Tetragonal La2Li3AlPb4 from first principles

This crystal was modelled from La2Ag3AlSn4 (P-4m2) by replacing Ag by Li, then replacing Sn by Pb.

The geometry is from r2SCAN (VASP, 520 eV cutoff) under symmetry constraints. Values from PBEsol (VASP) and the machine-learned potential PET-OMat-S follow a separate relaxation.

Computing times, on virtual CPUs of a shared Intel Xeon server
Method | k-points | One run
r2SCAN (VASP) | 7×7×3 | not given
r2SCAN (GPAW) | 7×7×3 | 16 min on 8 CPUs
PBEsol (VASP) | 7×7×3 | not given
SCAN+rVV10 (VASP) | 7×7×3 | not given
SCAN (VASP) | 7×7×3 | not given
HSE06 (VASP) | 8×8×4 | not given
PET-OMat-S | n/a | under 1 s on 1 CPU
One run is the wall time to compute the 10-atom cell from scratch, at fixed geometry with those k-points, plus any analysis of its bands, orbitals and charges, which differs between methods. HSE06 (VASP) takes its exact exchange from every second k-point along each axis.

The density of states is a broadened average over interpolated bands, and can be 20% or more from the value at the Fermi level itself.

The crystal is tetragonal, P-4m2 (No. 115), with a = 4.610 Å, c = 11.541 Å. Its sites are Al 1b (1/2, 1/2, 0); Li 1a (0, 0, 0), 2g (1/2, 0, 0.3691); Pb 1c (1/2, 1/2, 1/2), 1d (0, 0, 1/2), 2g (1/2, 0, 0.1446); La 2g (0, 1/2, 0.2556).

At 0 K, PET-OMat-S finds no imaginary vibration in a supercell of 40 atoms.

Property | r2SCAN | PBEsol | PET-OMat-S
Formation energy (eV/atom) | −0.567 | −0.456 | −0.431
Volume per atom (Å³) | 24.53 | 23.80 | 24.91
Bulk modulus (GPa) | n/a | n/a | 43
Density of states at E_F (states/eV per atom) | 0.10 | 0.14 | n/a

It has no band gap in r2SCAN, and the states at the Fermi level are mainly Pb p and La d. It has none in HSE06 either.